Cs2Sb2Fe2O7 (P-3m1)

The starting structure is that of Cs2Sb2Al2O7 (P-3m1), with Al replaced by Fe.

Method
VASP relaxed the atoms and the lattice in PBE+U, with PBE PAW potentials (O, Fe_pv, Sb, Cs_sv), a 520 eV cutoff, Gaussian smearing of 0.05 eV, U = 5.3 eV on Fe d and 4×3×2 k-points along the computed cell's own vectors. r2SCAN was run once at that geometry, with no U, from the same starting spins. The spins are collinear and spin–orbit coupling is left out, so no moment has an orbital part. An atom's moment is the part within a sphere round it, so the atoms' moments needn't add up to the cell's. In a test, such moments on V to Ni lay typically 0.2 to 0.4 μB from measured ordered moments. In a test, a search of spin orders like the one below ended with antiparallel spins for three in four known antiferromagnets, and with parallel ones for seven in eight ferromagnets.

Computing times, on virtual CPUs of a shared server
Method | k-points | Work | Runs | Total CPU time
PBE+U (VASP) | 4×3×2 | 1 cell of 26 atoms, relaxed | 8 | 3.4 h
r2SCAN (VASP) | 4×3×2 | 1 cell of 26 atoms, fixed geometry | 1 | 79 min
A total includes any relaxation, mostly from another method's geometry, and further runs for band edges, spin states, other properties or references, whose cells and meshes can differ.

The PBE+U formation energy is against the pure elements, each relaxed by the same method but with no U on Fe. It includes the fitted corrections of Wang et al. (2021) that the Materials Project uses: −0.687 eV for each O and −2.256 eV for each Fe. In a test on known compounds, such values lay typically 0.05 eV per atom from measured enthalpies, and over 0.18 in one case of ten. It doesn't show whether the crystal is stable against other compounds.

Results
Property | Method and value
Net spin moment of the 26-atom cell | PBE+U gives 0.00 μB, r2SCAN gives 0.00 μB
Formation energy | PBE+U gives −1.841 eV/atom
Volume | PBE+U gives 22.09 Å³ per atom

In PBE+U the state given has antiparallel spins that cancel, and a gap at the computed k-points. Its spins started with sizes of 5 μB on Fe. The cell was doubled to hold this order. The crystal was first relaxed from a start with parallel spins, and two other patterns of signs were then tried at that geometry. The lower lay 126 meV per atom of Fe below the first state, so it was relaxed in its turn and is the one given. The first had parallel spins, with a net moment of 20.00 μB for this cell. An order that wasn't tried may lie lower. The relaxation kept the symmetry of the atoms and their starting spins. Any distortions of under 0.02 Å were then averaged out.

Structure
The crystal is trigonal (P-3m1). Its 26-atom cell in POSCAR format:
Cs2Sb2Fe2O7
1.0
-6.012 0 0
0 0 -9.1742
0 -10.4132 0
O Fe Sb Cs
14 4 4 4
Direct
0.7413 0.2729 0.9138
0.2413 0.7271 0.5862
0.2587 0.2729 0.9138
0.7587 0.7271 0.5862
0 0 0
0 0.7271 0.8276
0.5 0.2729 0.6724
0.2413 0.2729 0.4138
0.7413 0.7271 0.0862
0.7587 0.2729 0.4138
0.2587 0.7271 0.0862
0.5 0 0.5
0.5 0.7271 0.3276
0 0.2729 0.1724
0 0.8012 0
0 0.1988 0
0.5 0.8012 0.5
0.5 0.1988 0.5
0 0.8425 0.6667
0.5 0.1575 0.8333
0.5 0.8425 0.1667
0 0.1575 0.3333
0 0.4001 0.6667
0.5 0.5999 0.8333
0.5 0.4001 0.1667
0 0.5999 0.3333

Spin moments in μB, in the same order of atoms:
PBE+U: −0.11 −0.11 −0.11 −0.11 0.00 0.10 0.10 0.11 0.11 0.11 0.11 0.00 −0.10 −0.10 4.17 −4.17 −4.17 4.17 −0.01 −0.01 0.01 0.01 0.00 0.00 0.00 0.00
r2SCAN: −0.14 −0.14 −0.14 −0.14 0.00 0.13 0.13 0.14 0.14 0.14 0.14 0.00 −0.13 −0.13 3.94 −3.94 −3.94 3.94 −0.01 −0.01 0.01 0.01 0.00 0.00 0.00 0.00